Relaxed structures: Cu3Si

One point defect at a time was put into Cu3Si: Cu-on-Si antisite; Cu vacancy (site 2 of 2). The perfect cell has 32 atoms. Its lattice was held, and the atoms relaxed.

A neutral Cu-on-Si antisite in Cu3Si (Pmmn), 32-atom cell, relaxed in r2SCAN:
{"group": "Imm2", "cell": {"a": 8.161, "b": 10.265, "c": 8.892}, "sites": [["Cu", "2a", 0, 0, 0.1621], ["Cu", "4c", 0.2469, 0.5, 0.8279], ["Cu", "4c", 0.2496, 0, 0.8287], ["Cu", "4d", 0, 0.1252, 0.914], ["Cu", "4d", 0, 0.1259, 0.4177], ["Cu", "4d", 0, 0.2497, 0.1742], ["Cu", "4d", 0, 0.2509, 0.6727], ["Cu", "4d", 0, 0.3728, 0.9197], ["Cu", "4d", 0, 0.3751, 0.4162], ["Cu", "8e", 0.2488, 0.3743, 0.5814], ["Cu", "8e", 0.2498, 0.1244, 0.5848], ["Si", "2a", 0, 0, 0.658], ["Si", "2b", 0, 0.5, 0.1612], ["Si", "2b", 0, 0.5, 0.6593], ["Si", "8e", 0.2485, 0.246, 0.3381]]}

A neutral Cu-on-Si antisite in Cu3Si (Pmmn), 32-atom cell, relaxed in PBEsol:
{"group": "Imm2", "cell": {"a": 8.145, "b": 10.227, "c": 8.865}, "sites": [["Cu", "2a", 0, 0, 0.1627], ["Cu", "4c", 0.2473, 0.5, 0.8285], ["Cu", "4c", 0.2497, 0, 0.8292], ["Cu", "4d", 0, 0.1252, 0.9146], ["Cu", "4d", 0, 0.1258, 0.4175], ["Cu", "4d", 0, 0.2496, 0.1734], ["Cu", "4d", 0, 0.2507, 0.672], ["Cu", "4d", 0, 0.3729, 0.9196], ["Cu", "4d", 0, 0.3749, 0.4167], ["Cu", "8e", 0.249, 0.3746, 0.5815], ["Cu", "8e", 0.2498, 0.1243, 0.5843], ["Si", "2a", 0, 0, 0.6591], ["Si", "2b", 0, 0.5, 0.1623], ["Si", "2b", 0, 0.5, 0.6605], ["Si", "8e", 0.2487, 0.2465, 0.3373]]}

A neutral Cu vacancy (site 2 of 2) in Cu3Si (Pmmn), 32-atom cell, relaxed in r2SCAN:
31
Lattice="-4.0804 -5.1323 -4.4462 4.0804 5.1323 -4.4462 4.0804 -5.1323 -4.4462" pbc="T T T"
Cu 4.127 -3.853 -11.815
Cu 2.04 -6.409 -10.38
Cu 2.04 -3.852 -10.381
Si 4.101 -2.584 -9.703
Cu 2.04 -2.547 -8.223
Si 2.04 -5.137 -8.083
Si 2.04 0.024 -8.053
Si 6.121 -0.007 -8.091
Cu 0.009 -6.426 -7.414
Cu -0.006 -3.847 -7.417
Cu 4.086 -3.847 -7.417
Cu 0.005 -1.262 -7.399
Cu 4.076 -1.262 -7.399
Cu 4.034 1.279 -7.369
Cu 2.04 -6.474 -5.947
Cu -2.04 -6.407 -5.914
Cu -2.04 -3.836 -5.939
Cu 2.04 -3.849 -5.936
Cu 2.04 -1.263 -5.919
Si 0.001 -2.558 -5.255
Si 4.079 -2.558 -5.255
Si 4.06 2.549 -5.256
Cu 0.006 -5.13 -5.128
Cu 4.074 -5.13 -5.128
Cu 0.041 0.035 -5.129
Cu 4.039 0.035 -5.129
Cu -2.04 -2.581 -3.776
Cu 2.04 -2.581 -3.761
Cu 2.04 2.518 -3.824
Si 2.04 -0.02 -3.629
Cu -0.009 -1.294 -2.968

A neutral Cu vacancy (site 2 of 2) in Cu3Si (Pmmn), 32-atom cell, relaxed in PBEsol:
31
Lattice="-4.0726 -5.1134 -4.4326 4.0726 5.1134 -4.4326 4.0726 -5.1134 -4.4326" pbc="T T T"
Cu 4.12 -3.839 -11.776
Cu 2.036 -3.836 -10.352
Cu 2.036 -6.387 -10.349
Si 4.098 -2.576 -9.665
Cu 2.036 -2.537 -8.191
Si 2.036 -5.117 -8.071
Si 6.109 -0.007 -8.076
Si 2.036 0.026 -8.035
Cu 0.009 -6.4 -7.39
Cu -0.006 -3.834 -7.392
Cu 4.078 -3.834 -7.392
Cu 0.005 -1.257 -7.374
Cu 4.068 -1.257 -7.374
Cu 4.025 1.275 -7.344
Cu 2.036 -6.454 -5.931
Cu -2.036 -6.385 -5.901
Cu -2.036 -3.823 -5.921
Cu 2.036 -3.834 -5.92
Cu 2.036 -1.258 -5.903
Si 0.001 -2.55 -5.228
Si 4.072 -2.55 -5.228
Si 4.047 2.537 -5.232
Cu 0.006 -5.113 -5.119
Cu 4.066 -5.113 -5.119
Cu 0.041 0.035 -5.121
Cu 4.032 0.035 -5.121
Cu -2.036 -2.572 -3.755
Cu 2.036 2.514 -3.798
Cu 2.036 -2.572 -3.742
Si 2.036 -0.016 -3.637
Cu -0.009 -1.286 -2.958
